CsAlSi (P63/mmc)

This crystal was modelled from KAlSi (P63/mmc) by replacing K by Cs.

How was it computed?
The geometry is from r2SCAN (VASP, 450 eV cutoff) under symmetry constraints. Single-point runs followed with the hybrid HSE06 (Quantum ESPRESSO).

Computing times, on virtual CPUs of a shared Intel Xeon server
Method | k-points | One run
r2SCAN (VASP) | 7×7×3 | not given
rSCAN (Quantum ESPRESSO) | 7×7×3 | 4.5 min on 2 CPUs
rMGGAC (VASP) | 7×7×3 | not given
M05-2X (VASP) | 4×4×1 | not given
HSE06 (Quantum ESPRESSO) | 4×4×1 | 5.5 min on 2 CPUs
One run is the wall time to compute the 6-atom cell from scratch, at fixed geometry with those k-points, plus any analysis of its bands, orbitals and charges, which differs between methods.

The HSE06 k-mesh misses a band edge, which was reached by a step of 0.43 eV along the r2SCAN bands. A mobility here is the drift mobility that phonons alone allow, with no impurities, defects or alloy disorder; a Hall mobility can be 0.6 to 2 times that. It is from the Boltzmann equation at the r2SCAN geometry, with bands fitted to a separate HSE06 run and spin–orbit coupling added. The phonons and couplings are PBEsol's, as the program for them takes no meta-GGA. The phonons are adjusted to match the speeds of sound and zone-centre vibrations of r2SCAN (VASP), and PBEsol's permittivity is lowered by a rule tuned to measured ones. In tests with r2SCAN the mobility was 0.7 to 1.2 times the highest measured one for the purest crystals (Si, Ge, GaAs and InP). Across 33 crystals this ratio was typically 1.3, as it was with PBEsol, and between 0.8 and 5 in four cases out of five. A change of under about 10% can be numerical. For holes, two kinds of valley lie so close in energy that HSE06's usual error could change the mobility greatly.

What does the calculation predict?
Property | Method and value
Band gap (eV) | r2SCAN gives 0.27, HSE06 gives 0.52
Formation energy (eV/atom) | r2SCAN gives −0.067
Volume per atom (Å³) | r2SCAN gives 32.73
Electron mobility at 300 K (mean over directions), in cm²/(V s) | r2SCAN gives 383

M05-2X typically makes a semiconductor's gap 2.1 eV too wide. The hybrid M05-2X in the program VASP disagrees on the band gap, giving 2.16 eV. Local-orbital PBEsol in the program PySCF disagrees on the band gap, giving 0.00 eV.

What is known of its stability?
At 0 K, r2SCAN finds no imaginary vibration at the zone centre.

Where are the atoms?
The crystal is hexagonal (P63/mmc). Its primitive cell in POSCAR format:
CsAlSi
1.0
4.2569 0 0
-2.1285 3.6866 0
0 0 12.5143
Al Si Cs
2 2 2
Direct
0.3333 0.6667 0.25
0.6667 0.3333 0.75
0.3333 0.6667 0.75
0.6667 0.3333 0.25
0 0 0
0 0 0.5